Relaxed structures: ZnS

In ZnS, one Zn atom in 18 was replaced by Na, Ca or Hf. All runs used one cell of 36 atoms, in which the atoms and the lattice relaxed.

Na substituting for Zn in ZnS (P63mc), 1 in 18, spin-polarized, relaxed in r2SCAN (our DFT code):
{"group": "R3m", "cell": {"a": 11.476, "c": 18.849}, "sites": [["Na", "3a", 0, 0, 0.222], ["S", "3a", 0, 0, 0.0854], ["S", "3a", 0, 0, 0.4302], ["S", "3a", 0, 0, 0.7639], ["S", "9b", 0.2119, 0.4238, 0.9359], ["S", "9b", 0.2214, 0.4429, 0.5954], ["S", "9b", 0.2222, 0.4444, 0.2639], ["S", "18c", 0.0006, 0.3353, 0.4315], ["Zn", "3a", 0, 0, 0.555], ["Zn", "3a", 0, 0, 0.8894], ["Zn", "9b", 0.2203, 0.4407, 0.0572], ["Zn", "9b", 0.2221, 0.4442, 0.3888], ["Zn", "9b", 0.2221, 0.1111, 0.0529], ["Zn", "18c", 0.0003, 0.3327, 0.889]]}

Na substituting for Zn in ZnS (P63mc), 1 in 18, spin-polarized, relaxed in PBEsol (our DFT code):
{"group": "R3m", "cell": {"a": 11.405, "c": 18.74}, "sites": [["Na", "3a", 0, 0, 0.555], ["S", "3a", 0, 0, 0.0973], ["S", "3a", 0, 0, 0.4182], ["S", "3a", 0, 0, 0.7637], ["S", "9b", 0.2117, 0.4234, 0.2695], ["S", "9b", 0.2214, 0.4429, 0.9287], ["S", "9b", 0.2222, 0.4444, 0.5972], ["S", "18c", 0.0006, 0.3354, 0.7648], ["Zn", "3a", 0, 0, 0.2227], ["Zn", "3a", 0, 0, 0.8883], ["Zn", "9b", 0.2203, 0.4406, 0.3908], ["Zn", "9b", 0.2221, 0.4442, 0.0527], ["Zn", "9b", 0.2221, 0.4442, 0.7221], ["Zn", "18c", 0.0002, 0.3327, 0.2223]]}

Na substituting for Zn in ZnS (P63mc), 1 in 18, spin-polarized, relaxed in vdW-DF2 (VASP):
{"group": "R3m", "cell": {"a": 11.849, "c": 19.501}, "sites": [["Na", "3a", 0, 0, 0.2221], ["S", "3a", 0, 0, 0.0879], ["S", "3a", 0, 0, 0.4301], ["S", "3a", 0, 0, 0.7637], ["S", "9b", 0.2137, 0.4274, 0.9351], ["S", "9b", 0.2217, 0.4433, 0.5959], ["S", "9b", 0.2221, 0.4442, 0.2638], ["S", "18c", 0.0004, 0.3351, 0.4315], ["Zn", "3a", 0, 0, 0.5547], ["Zn", "3a", 0, 0, 0.8889], ["Zn", "9b", 0.2203, 0.4405, 0.0564], ["Zn", "9b", 0.2208, 0.1104, 0.0534], ["Zn", "9b", 0.222, 0.444, 0.3886], ["Zn", "18c", 0.0007, 0.335, 0.5559]]}

Na substituting for Zn in ZnS (P63mc), 1 in 18, spin-polarized, relaxed in r2SCAN+D3(BJ) (our DFT code):
{"group": "R3m", "cell": {"a": 11.413, "c": 18.758}, "sites": [["Na", "3a", 0, 0, 0.5551], ["S", "3a", 0, 0, 0.0973], ["S", "3a", 0, 0, 0.4189], ["S", "3a", 0, 0, 0.7637], ["S", "9b", 0.2122, 0.4244, 0.2692], ["S", "9b", 0.2214, 0.4428, 0.9287], ["S", "9b", 0.2222, 0.4444, 0.5973], ["S", "18c", 0.0005, 0.3353, 0.7648], ["Zn", "3a", 0, 0, 0.2228], ["Zn", "3a", 0, 0, 0.8884], ["Zn", "9b", 0.2204, 0.4409, 0.3906], ["Zn", "9b", 0.2221, 0.4442, 0.7222], ["Zn", "9b", 0.2222, 0.4444, 0.0528], ["Zn", "18c", 0.0004, 0.3341, 0.889]]}

Ca substituting for Zn in ZnS (P63mc), 1 in 18, relaxed in r2SCAN (our DFT code):
{"group": "R3m", "cell": {"a": 11.531, "c": 18.872}, "sites": [["Ca", "3a", 0, 0, 0.5578], ["S", "3a", 0, 0, 0.0967], ["S", "3a", 0, 0, 0.4177], ["S", "3a", 0, 0, 0.7626], ["S", "9b", 0.2093, 0.4185, 0.2699], ["S", "9b", 0.2219, 0.4438, 0.9287], ["S", "9b", 0.2222, 0.4444, 0.5968], ["S", "18c", 0.0009, 0.3357, 0.7647], ["Zn", "3a", 0, 0, 0.2219], ["Zn", "3a", 0, 0, 0.8883], ["Zn", "9b", 0.2198, 0.4396, 0.3923], ["Zn", "9b", 0.2209, 0.4417, 0.0523], ["Zn", "9b", 0.222, 0.111, 0.0553], ["Zn", "18c", 0.0035, 0.3335, 0.8887]]}

Ca substituting for Zn in ZnS (P63mc), 1 in 18, relaxed in PBEsol (our DFT code):
{"group": "R3m", "cell": {"a": 11.456, "c": 18.757}, "sites": [["Ca", "3a", 0, 0, 0.2242], ["S", "3a", 0, 0, 0.0842], ["S", "3a", 0, 0, 0.4295], ["S", "3a", 0, 0, 0.7634], ["S", "9b", 0.2093, 0.4185, 0.9367], ["S", "9b", 0.2219, 0.4438, 0.5954], ["S", "9b", 0.2222, 0.4444, 0.2635], ["S", "18c", 0.0009, 0.3357, 0.4313], ["Zn", "3a", 0, 0, 0.555], ["Zn", "3a", 0, 0, 0.8886], ["Zn", "9b", 0.22, 0.4399, 0.0591], ["Zn", "9b", 0.2208, 0.4416, 0.719], ["Zn", "9b", 0.222, 0.111, 0.7219], ["Zn", "18c", 0.0001, 0.3367, 0.222]]}

Ca substituting for Zn in ZnS (P63mc), 1 in 18, relaxed in vdW-DF2 (VASP):
{"group": "R3m", "cell": {"a": 11.9, "c": 19.532}, "sites": [["Ca", "3a", 0, 0, 0.2238], ["S", "3a", 0, 0, 0.0863], ["S", "3a", 0, 0, 0.4295], ["S", "3a", 0, 0, 0.7634], ["S", "9b", 0.2113, 0.4225, 0.9358], ["S", "9b", 0.2219, 0.4439, 0.5958], ["S", "9b", 0.2221, 0.4442, 0.2636], ["S", "18c", 0.0007, 0.3353, 0.4314], ["Zn", "3a", 0, 0, 0.5549], ["Zn", "3a", 0, 0, 0.8882], ["Zn", "9b", 0.2199, 0.4398, 0.0584], ["Zn", "9b", 0.2211, 0.4423, 0.7193], ["Zn", "9b", 0.2222, 0.1111, 0.7217], ["Zn", "18c", 0.0035, 0.3341, 0.5555]]}

Ca substituting for Zn in ZnS (P63mc), 1 in 18, relaxed in r2SCAN+D3(BJ) (our DFT code):
{"group": "R3m", "cell": {"a": 11.469, "c": 18.78}, "sites": [["Ca", "3a", 0, 0, 0.5578], ["S", "3a", 0, 0, 0.0967], ["S", "3a", 0, 0, 0.4177], ["S", "3a", 0, 0, 0.7627], ["S", "9b", 0.2092, 0.4184, 0.27], ["S", "9b", 0.2219, 0.4437, 0.9287], ["S", "9b", 0.2222, 0.1111, 0.9302], ["S", "18c", 0.0009, 0.3357, 0.7647], ["Zn", "3a", 0, 0, 0.2219], ["Zn", "3a", 0, 0, 0.8883], ["Zn", "9b", 0.2199, 0.4398, 0.3924], ["Zn", "9b", 0.2208, 0.4416, 0.0522], ["Zn", "9b", 0.222, 0.111, 0.0553], ["Zn", "18c", 0, 0.3367, 0.5553]]}

Hf substituting for Zn in ZnS (P63mc), 1 in 18, spin-polarized, relaxed in r2SCAN (our DFT code):
{"group": "R3m", "cell": {"a": 11.508, "c": 18.825}, "sites": [["Hf", "3a", 0, 0, 0.2276], ["S", "3a", 0, 0, 0.0941], ["S", "3a", 0, 0, 0.4282], ["S", "3a", 0, 0, 0.7632], ["S", "9b", 0.2152, 0.4303, 0.9332], ["S", "9b", 0.2213, 0.1107, 0.9304], ["S", "9b", 0.2219, 0.111, 0.5963], ["S", "18c", 0.0005, 0.3322, 0.7641], ["Zn", "3a", 0, 0, 0.5541], ["Zn", "3a", 0, 0, 0.8878], ["Zn", "9b", 0.2204, 0.4407, 0.0579], ["Zn", "9b", 0.2214, 0.4427, 0.7214], ["Zn", "9b", 0.2216, 0.1108, 0.7213], ["Zn", "18c", 0.0004, 0.3377, 0.2216]]}

Hf substituting for Zn in ZnS (P63mc), 1 in 18, spin-polarized, relaxed in PBEsol (our DFT code):
{"group": "R3m", "cell": {"a": 11.433, "c": 18.704}, "sites": [["Hf", "3a", 0, 0, 0.5632], ["S", "3a", 0, 0, 0.0964], ["S", "3a", 0, 0, 0.4302], ["S", "3a", 0, 0, 0.761], ["S", "9b", 0.2151, 0.4302, 0.2665], ["S", "9b", 0.221, 0.1105, 0.2641], ["S", "9b", 0.2219, 0.1109, 0.9294], ["S", "18c", 0.0005, 0.332, 0.0972], ["Zn", "3a", 0, 0, 0.2209], ["Zn", "3a", 0, 0, 0.8871], ["Zn", "9b", 0.2203, 0.4407, 0.3912], ["Zn", "9b", 0.2215, 0.1107, 0.0543], ["Zn", "9b", 0.2219, 0.4438, 0.0552], ["Zn", "18c", 0.0006, 0.3382, 0.5545]]}

Hf substituting for Zn in ZnS (P63mc), 1 in 18, spin-polarized, relaxed in vdW-DF2 (VASP):
{"group": "R3m", "cell": {"a": 11.9, "c": 19.571}, "sites": [["Hf", "3a", 0, 0, 0.2271], ["S", "3a", 0, 0, 0.0981], ["S", "3a", 0, 0, 0.4295], ["S", "3a", 0, 0, 0.7631], ["S", "9b", 0.2183, 0.4367, 0.9324], ["S", "9b", 0.2207, 0.1103, 0.9306], ["S", "9b", 0.2217, 0.1109, 0.5968], ["S", "18c", 0.0003, 0.3323, 0.764], ["Zn", "3a", 0, 0, 0.5549], ["Zn", "3a", 0, 0, 0.8871], ["Zn", "9b", 0.2207, 0.4413, 0.0584], ["Zn", "9b", 0.2211, 0.4421, 0.721], ["Zn", "9b", 0.2214, 0.1107, 0.7211], ["Zn", "18c", 0.001, 0.3389, 0.2211]]}

Hf substituting for Zn in ZnS (P63mc), 1 in 18, spin-polarized, relaxed in r2SCAN+D3(BJ) (our DFT code):
{"group": "R3m", "cell": {"a": 11.448, "c": 18.733}, "sites": [["Hf", "3a", 0, 0, 0.5613], ["S", "3a", 0, 0, 0.0965], ["S", "3a", 0, 0, 0.4276], ["S", "3a", 0, 0, 0.7614], ["S", "9b", 0.2149, 0.4298, 0.2667], ["S", "9b", 0.2212, 0.1106, 0.2638], ["S", "9b", 0.2219, 0.1109, 0.9296], ["S", "18c", 0.0004, 0.332, 0.0974], ["Zn", "3a", 0, 0, 0.2211], ["Zn", "3a", 0, 0, 0.8873], ["Zn", "9b", 0.2203, 0.4406, 0.3912], ["Zn", "9b", 0.2214, 0.4428, 0.0548], ["Zn", "9b", 0.2216, 0.1108, 0.0545], ["Zn", "18c", 0.0004, 0.3378, 0.5549]]}
